Relaxed structures: SrIr2

Biaxial strain was applied to SrIr2 in the (001) plane. Positive strain is tensile. The atoms and the rest of the lattice relaxed, so that the only stress is the imposed one.

SrIr2 (Fd-3m), relaxed in r2SCAN+SOC:
{"group": "Fd-3m", "origin": 2, "cell": {"a": 7.704}, "sites": [["Ir", "16c", 0, 0, 0], ["Sr", "8b", 0.125, 0.125, 0.625]]}

SrIr2 (Fd-3m), -3% biaxial strain in the (001) plane, relaxed in PBEsol:
{"group": "I4_1/amd", "origin": 2, "cell": {"a": 5.24, "c": 7.93}, "sites": [["Ir", "8d", 0, 0, 0.5], ["Sr", "4a", 0, 0.25, 0.875]]}

SrIr2 (Fd-3m), -1.5% biaxial strain in the (001) plane, relaxed in PBEsol:
{"group": "I4_1/amd", "origin": 2, "cell": {"a": 5.321, "c": 7.78}, "sites": [["Ir", "8d", 0, 0, 0.5], ["Sr", "4a", 0, 0.25, 0.875]]}

SrIr2 (Fd-3m), +1.5% biaxial strain in the (001) plane, relaxed in PBEsol:
{"group": "I4_1/amd", "origin": 2, "cell": {"a": 5.483, "c": 7.514}, "sites": [["Ir", "8d", 0, 0, 0.5], ["Sr", "4a", 0, 0.25, 0.875]]}

SrIr2 (Fd-3m), +3% biaxial strain in the (001) plane, relaxed in PBEsol:
{"group": "I4_1/amd", "origin": 2, "cell": {"a": 5.564, "c": 7.401}, "sites": [["Ir", "8d", 0, 0, 0.5], ["Sr", "4a", 0, 0.25, 0.875]]}

SrIr2 (Fd-3m), +3% biaxial strain in the (001) plane, relaxed in r2SCAN+SOC:
{"group": "I4_1/amd", "origin": 2, "cell": {"a": 5.611, "c": 7.458}, "sites": [["Ir", "8d", 0, 0, 0.5], ["Sr", "4a", 0, 0.25, 0.875]]}

SrIr2 (Fd-3m), +3% biaxial strain in the (001) plane, other dimensions held, relaxed in PBEsol:
{"group": "I4_1/amd", "origin": 2, "cell": {"a": 5.564, "c": 7.64}, "sites": [["Ir", "8d", 0, 0, 0.5], ["Sr", "4a", 0, 0.25, 0.875]]}
